Crystal record: In4Al2B2Sb7As (Imm2)

In4Al2B2Sb7As was built from In2AlBP4 (Amm2; itself made from InP by substitution) by replacing P by As, then replacing 87.5% of the As by Sb in an ordered pattern.

How was it computed?
The geometry is from r2SCAN (VASP, 520 eV cutoff) under symmetry constraints. Values from PBEsol (VASP) and the machine-learned potential MACE-MPA-0 follow a separate relaxation.

Computing times, on virtual CPUs of a shared Intel Xeon server
Method | k-points | One run
r2SCAN (VASP) | 5×5×5 | not given
r2SCAN (GPAW) | 5×5×5 | 40 min on 8 CPUs
PBEsol (VASP) | 5×5×5 | not given
MACE-MPA-0 | n/a | under 1 s on 1 CPU
One run is the wall time to compute the 16-atom cell from scratch, at fixed geometry with those k-points, plus any analysis of its bands, orbitals and charges, which differs between methods.

The density of states is a broadened average over interpolated bands, and can be 20% or more from the value at the Fermi level itself.

Where are the atoms?
The crystal is orthorhombic (Imm2). Its primitive cell in extended XYZ format, in Å:
16
Lattice="8.5558 0 0 0 -8.5976 0 -4.2779 4.2988 -6.1912" pbc="T T T"
B 6.496 -4.299 0
B 2.06 -4.299 0
Al -2.156 -4.299 -6.179
Al 2.156 -4.299 -6.179
Sb 2.147 1.962 -4.873
Sb -2.147 1.962 -4.873
Sb 0 0 -1.485
Sb 4.278 0 -1.44
Sb 4.278 -4.299 -1.247
Sb 2.147 -1.962 -4.873
Sb -2.147 -1.962 -4.873
As 0 -4.299 -1.224
In 4.278 -2.177 -3.095
In 0 -2.263 -3.046
In 4.278 -6.421 -3.095
In 0 -6.335 -3.046

What does the calculation predict?
Formation energy (eV/atom): r2SCAN gives 0.085, PBEsol gives 0.204, MACE-MPA-0 gives 0.135
Volume per atom (Å³): r2SCAN gives 28.46, PBEsol gives 27.95, MACE-MPA-0 gives 29.01
Bulk modulus (GPa): MACE-MPA-0 gives 48
Density of states within 0.4 eV of E_F (states/eV per atom): r2SCAN gives 0.11, PBEsol gives 0.16

It has no band gap in r2SCAN.

What is known of its stability?
At 0 K, MACE-MPA-0 finds no imaginary vibration at the zone centre. In r2SCAN it is unstable against its elements.